Relaxed structures: Sn6TeSe

Biaxial strain was applied to Sn6TeSe in the (010) plane. Positive strain is tensile. Indices refer to the conventional cell of the ordered crystal (Pmm2). On the tetragonal axes of the simpler crystal in which Te and Se aren't told apart, (010) is of the type {001}. The atoms and the rest of the lattice relaxed, so that the only stress is the imposed one.

Sn6TeSe (Pmm2), relaxed in PBEsol (GPAW):
{"group": "Pmm2", "cell": {"a": 4.322, "b": 6.017, "c": 17.01}, "sites": [["Se", "1d", 0.5, 0.5, 0.6399], ["Se", "1d", 0.5, 0.5, 0.8771], ["Sn", "1a", 0, 0, 0.0061], ["Sn", "1a", 0, 0, 0.2576], ["Sn", "1a", 0, 0, 0.5092], ["Sn", "1a", 0, 0, 0.7576], ["Sn", "1b", 0, 0.5, 0.2593], ["Sn", "1b", 0, 0.5, 0.5238], ["Sn", "1b", 0, 0.5, 0.7593], ["Sn", "1b", 0, 0.5, 0.9947], ["Sn", "1c", 0.5, 0, 0.1334], ["Sn", "1c", 0.5, 0, 0.3821], ["Sn", "1c", 0.5, 0, 0.6329], ["Sn", "1c", 0.5, 0, 0.8828], ["Te", "1d", 0.5, 0.5, 0.1267], ["Te", "1d", 0.5, 0.5, 0.3906]]}

Sn6TeSe (Pmm2), relaxed in LDA (VASP):
{"group": "Pmm2", "cell": {"a": 4.302, "b": 5.991, "c": 16.939}, "sites": [["Se", "1d", 0.5, 0.5, 0.6401], ["Se", "1d", 0.5, 0.5, 0.8769], ["Sn", "1a", 0, 0, 0.006], ["Sn", "1a", 0, 0, 0.2578], ["Sn", "1a", 0, 0, 0.5096], ["Sn", "1a", 0, 0, 0.7578], ["Sn", "1b", 0, 0.5, 0.259], ["Sn", "1b", 0, 0.5, 0.524], ["Sn", "1b", 0, 0.5, 0.759], ["Sn", "1b", 0, 0.5, 0.994], ["Sn", "1c", 0.5, 0, 0.1334], ["Sn", "1c", 0.5, 0, 0.3823], ["Sn", "1c", 0.5, 0, 0.6331], ["Sn", "1c", 0.5, 0, 0.8827], ["Te", "1d", 0.5, 0.5, 0.1264], ["Te", "1d", 0.5, 0.5, 0.3907]]}

Sn6TeSe (Pmm2), relaxed in r2SCAN (VASP):
{"group": "Pmm2", "cell": {"a": 4.365, "b": 6.098, "c": 17.227}, "sites": [["Se", "1d", 0.5, 0.5, 0.6395], ["Se", "1d", 0.5, 0.5, 0.8773], ["Sn", "1a", 0, 0, 0.0059], ["Sn", "1a", 0, 0, 0.2583], ["Sn", "1a", 0, 0, 0.5107], ["Sn", "1a", 0, 0, 0.7583], ["Sn", "1b", 0, 0.5, 0.2582], ["Sn", "1b", 0, 0.5, 0.5217], ["Sn", "1b", 0, 0.5, 0.7582], ["Sn", "1b", 0, 0.5, 0.9947], ["Sn", "1c", 0.5, 0, 0.1339], ["Sn", "1c", 0.5, 0, 0.3826], ["Sn", "1c", 0.5, 0, 0.6334], ["Sn", "1c", 0.5, 0, 0.8832], ["Te", "1d", 0.5, 0.5, 0.1269], ["Te", "1d", 0.5, 0.5, 0.39]]}

Sn6TeSe (Pmm2), -1.6% biaxial strain in the (010) plane, relaxed in PBEsol (GPAW):
{"group": "Pmm2", "cell": {"a": 4.254, "b": 6.055, "c": 16.735}, "sites": [["Se", "1d", 0.5, 0.5, 0.6396], ["Se", "1d", 0.5, 0.5, 0.8772], ["Sn", "1a", 0, 0, 0.0061], ["Sn", "1a", 0, 0, 0.2582], ["Sn", "1a", 0, 0, 0.5103], ["Sn", "1a", 0, 0, 0.7581], ["Sn", "1b", 0, 0.5, 0.2584], ["Sn", "1b", 0, 0.5, 0.5226], ["Sn", "1b", 0, 0.5, 0.7584], ["Sn", "1b", 0, 0.5, 0.9943], ["Sn", "1c", 0.5, 0, 0.1329], ["Sn", "1c", 0.5, 0, 0.3835], ["Sn", "1c", 0.5, 0, 0.6339], ["Sn", "1c", 0.5, 0, 0.8825], ["Te", "1d", 0.5, 0.5, 0.1269], ["Te", "1d", 0.5, 0.5, 0.3899]]}

Sn6TeSe (Pmm2), -0.8% biaxial strain in the (010) plane, relaxed in PBEsol (GPAW):
{"group": "Pmm2", "cell": {"a": 4.289, "b": 6.037, "c": 16.871}, "sites": [["Se", "1d", 0.5, 0.5, 0.6397], ["Se", "1d", 0.5, 0.5, 0.8772], ["Sn", "1a", 0, 0, 0.0062], ["Sn", "1a", 0, 0, 0.2581], ["Sn", "1a", 0, 0, 0.51], ["Sn", "1a", 0, 0, 0.758], ["Sn", "1b", 0, 0.5, 0.2586], ["Sn", "1b", 0, 0.5, 0.523], ["Sn", "1b", 0, 0.5, 0.7586], ["Sn", "1b", 0, 0.5, 0.9942], ["Sn", "1c", 0.5, 0, 0.1332], ["Sn", "1c", 0.5, 0, 0.383], ["Sn", "1c", 0.5, 0, 0.6336], ["Sn", "1c", 0.5, 0, 0.8827], ["Te", "1d", 0.5, 0.5, 0.1268], ["Te", "1d", 0.5, 0.5, 0.3902]]}

Sn6TeSe (Pmm2), +0.8% biaxial strain in the (010) plane, relaxed in PBEsol (GPAW):
{"group": "Pmm2", "cell": {"a": 4.358, "b": 6.006, "c": 17.143}, "sites": [["Se", "1d", 0.5, 0.5, 0.6399], ["Se", "1d", 0.5, 0.5, 0.8766], ["Sn", "1a", 0, 0, 0.0059], ["Sn", "1a", 0, 0, 0.2571], ["Sn", "1a", 0, 0, 0.5086], ["Sn", "1a", 0, 0, 0.7572], ["Sn", "1b", 0, 0.5, 0.2602], ["Sn", "1b", 0, 0.5, 0.5249], ["Sn", "1b", 0, 0.5, 0.7602], ["Sn", "1b", 0, 0.5, 0.9952], ["Sn", "1c", 0.5, 0, 0.1336], ["Sn", "1c", 0.5, 0, 0.3814], ["Sn", "1c", 0.5, 0, 0.6323], ["Sn", "1c", 0.5, 0, 0.8829], ["Te", "1d", 0.5, 0.5, 0.1262], ["Te", "1d", 0.5, 0.5, 0.3907]]}

Sn6TeSe (Pmm2), +1.6% biaxial strain in the (010) plane, relaxed in PBEsol (GPAW):
{"group": "Pmm2", "cell": {"a": 4.392, "b": 5.999, "c": 17.279}, "sites": [["Se", "1d", 0.5, 0.5, 0.6397], ["Se", "1d", 0.5, 0.5, 0.8764], ["Sn", "1a", 0, 0, 0.0006], ["Sn", "1a", 0, 0, 0.2519], ["Sn", "1a", 0, 0, 0.5041], ["Sn", "1a", 0, 0, 0.7523], ["Sn", "1b", 0, 0.5, 0.0036], ["Sn", "1b", 0, 0.5, 0.2686], ["Sn", "1b", 0, 0.5, 0.5325], ["Sn", "1b", 0, 0.5, 0.7684], ["Sn", "1c", 0.5, 0, 0.1302], ["Sn", "1c", 0.5, 0, 0.3773], ["Sn", "1c", 0.5, 0, 0.6289], ["Sn", "1c", 0.5, 0, 0.8798], ["Te", "1d", 0.5, 0.5, 0.1269], ["Te", "1d", 0.5, 0.5, 0.3917]]}

Sn6TeSe (Pmm2), +1.6% biaxial strain in the (010) plane, relaxed in LDA (VASP):
{"group": "Pmm2", "cell": {"a": 4.371, "b": 5.973, "c": 17.211}, "sites": [["Se", "1d", 0.5, 0.5, 0.64], ["Se", "1d", 0.5, 0.5, 0.8764], ["Sn", "1a", 0, 0, 0.0018], ["Sn", "1a", 0, 0, 0.2532], ["Sn", "1a", 0, 0, 0.5054], ["Sn", "1a", 0, 0, 0.7536], ["Sn", "1b", 0, 0.5, 0.0009], ["Sn", "1b", 0, 0.5, 0.2663], ["Sn", "1b", 0, 0.5, 0.5309], ["Sn", "1b", 0, 0.5, 0.7662], ["Sn", "1c", 0.5, 0, 0.1311], ["Sn", "1c", 0.5, 0, 0.3784], ["Sn", "1c", 0.5, 0, 0.6299], ["Sn", "1c", 0.5, 0, 0.8806], ["Te", "1d", 0.5, 0.5, 0.1265], ["Te", "1d", 0.5, 0.5, 0.3917]]}

Sn6TeSe (Pmm2), +1.6% biaxial strain in the (010) plane, relaxed in r2SCAN (VASP):
{"group": "Pmm2", "cell": {"a": 4.436, "b": 6.083, "c": 17.671}, "sites": [["Se", "1d", 0.5, 0.5, 0.6337], ["Se", "1d", 0.5, 0.5, 0.8721], ["Sn", "1a", 0, 0, 0.251], ["Sn", "1a", 0, 0, 0.5052], ["Sn", "1a", 0, 0, 0.7526], ["Sn", "1a", 0, 0, 0.9981], ["Sn", "1b", 0, 0.5, 0.0098], ["Sn", "1b", 0, 0.5, 0.2723], ["Sn", "1b", 0, 0.5, 0.5346], ["Sn", "1b", 0, 0.5, 0.7728], ["Sn", "1c", 0.5, 0, 0.133], ["Sn", "1c", 0.5, 0, 0.38], ["Sn", "1c", 0.5, 0, 0.6288], ["Sn", "1c", 0.5, 0, 0.8796], ["Te", "1d", 0.5, 0.5, 0.1231], ["Te", "1d", 0.5, 0.5, 0.386]]}

Sn6TeSe (Pmm2), +1.6% biaxial strain in the (010) plane, other dimensions held, relaxed in PBEsol (GPAW):
{"group": "Pmm2", "cell": {"a": 4.392, "b": 6.018, "c": 17.279}, "sites": [["Se", "1d", 0.5, 0.5, 0.6393], ["Se", "1d", 0.5, 0.5, 0.8762], ["Sn", "1a", 0, 0, 0.0008], ["Sn", "1a", 0, 0, 0.2522], ["Sn", "1a", 0, 0, 0.5046], ["Sn", "1a", 0, 0, 0.7527], ["Sn", "1b", 0, 0.5, 0.0034], ["Sn", "1b", 0, 0.5, 0.2682], ["Sn", "1b", 0, 0.5, 0.5321], ["Sn", "1b", 0, 0.5, 0.7681], ["Sn", "1c", 0.5, 0, 0.1306], ["Sn", "1c", 0.5, 0, 0.3778], ["Sn", "1c", 0.5, 0, 0.6291], ["Sn", "1c", 0.5, 0, 0.88], ["Te", "1d", 0.5, 0.5, 0.1265], ["Te", "1d", 0.5, 0.5, 0.3911]]}
